Relaxed structures: La2VNiO6

Biaxial strain was applied to La2VNiO6 in the (0001) plane. Positive strain is tensile. The atoms and the rest of the lattice relaxed, so that the only stress is the imposed one.

La2VNiO6 (R-3), -1% biaxial strain in the (0001) plane, spin-polarized, not the ground state, relaxed in r2SCAN (VASP):
{"group": "R-3", "cell": {"a": 5.515, "c": 13.276}, "sites": [["La", "6c", 0, 0, 0.2497], ["Ni", "3a", 0, 0, 0], ["O", "18f", 0.0077, 0.4393, 0.2475], ["V", "3b", 0, 0, 0.5]]}

La2VNiO6 (R-3), -1% biaxial strain in the (0001) plane, spin-polarized, not the ground state, relaxed in PBEsol (VASP):
{"group": "R-3", "cell": {"a": 5.475, "c": 13.173}, "sites": [["La", "6c", 0, 0, 0.2496], ["Ni", "3a", 0, 0, 0], ["O", "18f", 0.01, 0.4399, 0.2483], ["V", "3b", 0, 0, 0.5]]}

La2VNiO6 (R-3), -0.5% biaxial strain in the (0001) plane, spin-polarized, not the ground state, relaxed in r2SCAN (VASP):
{"group": "R-3", "cell": {"a": 5.542, "c": 13.218}, "sites": [["La", "6c", 0, 0, 0.2498], ["Ni", "3a", 0, 0, 0], ["O", "18f", 0.0085, 0.4383, 0.2476], ["V", "3b", 0, 0, 0.5]]}

La2VNiO6 (R-3), -0.5% biaxial strain in the (0001) plane, spin-polarized, not the ground state, relaxed in PBEsol (VASP):
{"group": "R-3", "cell": {"a": 5.503, "c": 13.108}, "sites": [["La", "6c", 0, 0, 0.2494], ["Ni", "3a", 0, 0, 0], ["O", "18f", 0.0112, 0.4387, 0.2484], ["V", "3b", 0, 0, 0.5]]}

La2VNiO6 (R-3), +0.5% biaxial strain in the (0001) plane, spin-polarized, not the ground state, relaxed in r2SCAN (VASP):
{"group": "R-3", "cell": {"a": 5.598, "c": 13.108}, "sites": [["La", "6c", 0, 0, 0.2498], ["Ni", "3a", 0, 0, 0], ["O", "18f", 0.0099, 0.4366, 0.248], ["V", "3b", 0, 0, 0.5]]}

La2VNiO6 (R-3), +0.5% biaxial strain in the (0001) plane, spin-polarized, not the ground state, relaxed in PBEsol (VASP):
{"group": "R-3", "cell": {"a": 5.558, "c": 12.982}, "sites": [["La", "6c", 0, 0, 0.2494], ["Ni", "3a", 0, 0, 0], ["O", "18f", 0.013, 0.4369, 0.2488], ["V", "3b", 0, 0, 0.5]]}

La2VNiO6 (R-3), +1% biaxial strain in the (0001) plane, spin-polarized, not the ground state, relaxed in r2SCAN (VASP):
{"group": "R-3", "cell": {"a": 5.626, "c": 13.055}, "sites": [["La", "6c", 0, 0, 0.2498], ["Ni", "3a", 0, 0, 0], ["O", "18f", 0.0107, 0.4358, 0.2481], ["V", "3b", 0, 0, 0.5]]}

La2VNiO6 (R-3), +1% biaxial strain in the (0001) plane, spin-polarized, not the ground state, relaxed in PBEsol (VASP):
{"group": "R-3", "cell": {"a": 5.586, "c": 12.923}, "sites": [["La", "6c", 0, 0, 0.2493], ["Ni", "3a", 0, 0, 0], ["O", "18f", 0.014, 0.4361, 0.249], ["V", "3b", 0, 0, 0.5]]}

La2VNiO6 (R-3), +1% biaxial strain in the (0001) plane, other dimensions held, spin-polarized, not the ground state, relaxed in r2SCAN (VASP):
{"group": "R-3", "cell": {"a": 5.626, "c": 13.163}, "sites": [["La", "6c", 0, 0, 0.2499], ["Ni", "3a", 0, 0, 0], ["O", "18f", 0.0106, 0.4357, 0.2479], ["V", "3b", 0, 0, 0.5]]}

La2VNiO6 (R-3), +1% biaxial strain in the (0001) plane, other dimensions held, spin-polarized, not the ground state, relaxed in PBEsol (VASP):
{"group": "R-3", "cell": {"a": 5.586, "c": 13.044}, "sites": [["La", "6c", 0, 0, 0.2496], ["Ni", "3a", 0, 0, 0], ["O", "18f", 0.0142, 0.4362, 0.2488], ["V", "3b", 0, 0, 0.5]]}
